Relaxed structures: HfTiC

The amount of P in strained HfTiC was varied, by putting it in place of one C atom in cells of 36, 21 and 12 atoms. In each cell the atoms and the lattice normal to the strained plane relaxed.

HfTiC (R3m), under +0.5% of biaxial strain in the (0001) plane, relaxed in PBE (Quantum ESPRESSO):
{"group": "R3m", "cell": {"a": 3.215, "c": 15.022}, "sites": [["C", "3a", 0, 0, 0.5061], ["Hf", "3a", 0, 0, 0.7514], ["Ti", "3a", 0, 0, 0.2425]]}

HfTiC (R3m), under +0.5% of biaxial strain in the (0001) plane, relaxed in revTPSS (VASP):
{"group": "R3m", "cell": {"a": 3.215, "c": 14.775}, "sites": [["C", "3a", 0, 0, 0.5055], ["Hf", "3a", 0, 0, 0.7508], ["Ti", "3a", 0, 0, 0.2437]]}

P substituting for C in HfTiC (R3m), under +0.5% of biaxial strain in the (0001) plane, 8.33% P, relaxed in PBE (Quantum ESPRESSO):
36
Lattice="4.8222 -4.6407 -5.0436 -4.8222 -4.6407 -5.0436 -4.8222 6.4956 -5.0424" pbc="T T T"
P -3.215 -1.861 -12.996
Hf -6.439 0.002 -11.351
Hf -3.215 0.067 -11.359
Hf -4.876 -2.824 -11.348
Hf -1.554 -2.824 -11.348
Ti -0.257 -7.278 -8.81
Ti -8.037 0.62 -8.798
Ti -1.632 -4.62 -8.675
Ti -6.42 -1.875 -8.694
Ti -3.215 -1.862 -8.706
Ti -0.01 -1.875 -8.694
Ti -4.812 0.926 -8.709
Ti -1.618 0.926 -8.709
C -3.215 -0.005 -7.658
C -3.215 -5.542 -7.619
C -0.019 -5.538 -7.647
C -4.798 -2.783 -7.633
C -1.632 -2.783 -7.633
C 1.607 -2.793 -7.646
C -6.415 -0.036 -7.627
C -0.015 -0.036 -7.627
C -4.797 2.78 -7.628
C -1.632 2.78 -7.628
Hf 0.006 -3.71 -6.331
Hf 3.208 -3.71 -6.331
Hf 1.607 -0.965 -6.287
Hf -4.818 -0.919 -6.332
Hf -1.612 -0.919 -6.332
Hf -3.215 1.857 -6.312
Hf -4.813 4.643 -6.308
Hf -3.215 -3.711 -6.235
Ti -1.35 -2.637 -3.767
Ti -3.215 0.016 -3.673
Ti 1.607 -2.774 -3.642
Ti 0.025 0.021 -3.632
C -1.589 -0.897 -2.604

P substituting for C in HfTiC (R3m), under +0.5% of biaxial strain in the (0001) plane, 14.3% P, relaxed in PBE (Quantum ESPRESSO):
{"group": "R3", "cell": {"a": 8.505, "c": 15.212}, "sites": [["C", "9b", 0.0442, 0.2332, 0.8783], ["C", "9b", 0.1444, 0.7133, 0.2098], ["Hf", "3a", 0, 0, 0.9686], ["Hf", "9b", 0.0487, 0.2354, 0.6307], ["Hf", "9b", 0.1348, 0.7135, 0.9643], ["P", "3a", 0, 0, 0.1897], ["Ti", "3a", 0, 0, 0.4722], ["Ti", "9b", 0.0532, 0.2753, 0.1329], ["Ti", "9b", 0.1441, 0.7121, 0.4739]]}

P substituting for C in HfTiC (R3m), under +0.5% of biaxial strain in the (0001) plane, 25% P, relaxed in PBE (Quantum ESPRESSO):
{"group": "R3m", "cell": {"a": 6.43, "c": 15.36}, "sites": [["C", "9b", 0.0014, 0.5007, 0.0018], ["Hf", "3a", 0, 0, 0.2436], ["Hf", "9b", 0.0112, 0.5056, 0.25], ["P", "3a", 0, 0, 0.0213], ["Ti", "3a", 0, 0, 0.7426], ["Ti", "9b", 0.1892, 0.3785, 0.079]]}

P substituting for C in HfTiC (R3m), under +0.5% of biaxial strain in the (0001) plane, 25% P, relaxed in revTPSS (VASP):
{"group": "R3m", "cell": {"a": 6.43, "c": 15.102}, "sites": [["C", "9b", 0.0011, 0.5006, 0.0009], ["Hf", "3a", 0, 0, 0.2425], ["Hf", "9b", 0.0103, 0.5052, 0.2497], ["P", "3a", 0, 0, 0.0216], ["Ti", "3a", 0, 0, 0.7444], ["Ti", "9b", 0.1894, 0.3788, 0.0799]]}
